PbZrBr6 (P312)

This crystal was modelled from PbSnBr6 (P312; itself made from BiI3 by substitution) by replacing Sn by Zr.

How was it computed?
Structure relaxed by r2SCAN+D3(BJ) in the program VASP. Also run on that structure: G0W0@PBE (VASP). Relaxed separately: rev-vdW-DF2 (VASP).

Computing times, on virtual CPUs of a shared Intel Xeon server
Method | k-points | One run
r2SCAN+D3(BJ) (VASP) | 4×4×4 | not given
r2SCAN+D3(BJ) (GPAW) | 4×4×4 | 4.8 min on 2 CPUs
rev-vdW-DF2 (VASP) | 4×4×4 | not given
MS2 (GPAW) | 4×4×4 | 4.6 min on 2 CPUs
HSE06 (VASP) | 2×2×2 | not given
G0W0@PBE (VASP) | 2×2×2 | not given
One run is the wall time to compute the 8-atom cell from scratch, at fixed geometry with those k-points, plus any analysis of its bands, orbitals and charges, which differs between methods.

The G0W0@PBE k-mesh misses a band edge, which was reached by a step of 0.10 eV along the r2SCAN+D3(BJ) bands. Spin-orbit coupling is left out of the properties listed below, though the crystal holds Pb. The formation energy's elemental references include the Br2 molecule.

Where are the atoms?
The crystal is trigonal (P312). Its primitive cell in fractional coordinates:
a, b, c = 7.171, 7.171, 6.305 Å; α, β, γ = 90°, 90°, 120°
Br 0.6579 0.6275 0.7549
Br 0.3725 0.0304 0.7549
Br 0.3725 0.3421 0.2451
Br 0.9696 0.3421 0.7549
Br 0.9696 0.6275 0.2451
Br 0.6579 0.0304 0.2451
Zr 0.6667 0.3333 0
Pb 0 0 0

What is known of its stability?
At 0 K, r2SCAN+D3(BJ) finds no imaginary vibration at the zone centre, though r2SCAN+D3(BJ) in the program GPAW finds a vibration that is very soft or unstable.

What does the calculation predict?
Method | Band gap (eV) | Formation energy (eV/atom) | Volume per atom (Å³) | Bulk modulus (GPa)
r2SCAN+D3(BJ) | 2.93 | −1.607 | 35.10 | n/a
G0W0@PBE | 4.48 | n/a | n/a | n/a
rev-vdW-DF2 | 2.55 | −1.482 | 34.59 | 11

In r2SCAN+D3(BJ) the gap is nearly direct; the valence edge is mainly Br p; the conduction edge is mainly Zr d. LDA in the program GPAW disagrees on the volume per atom, giving 31.90 Å³.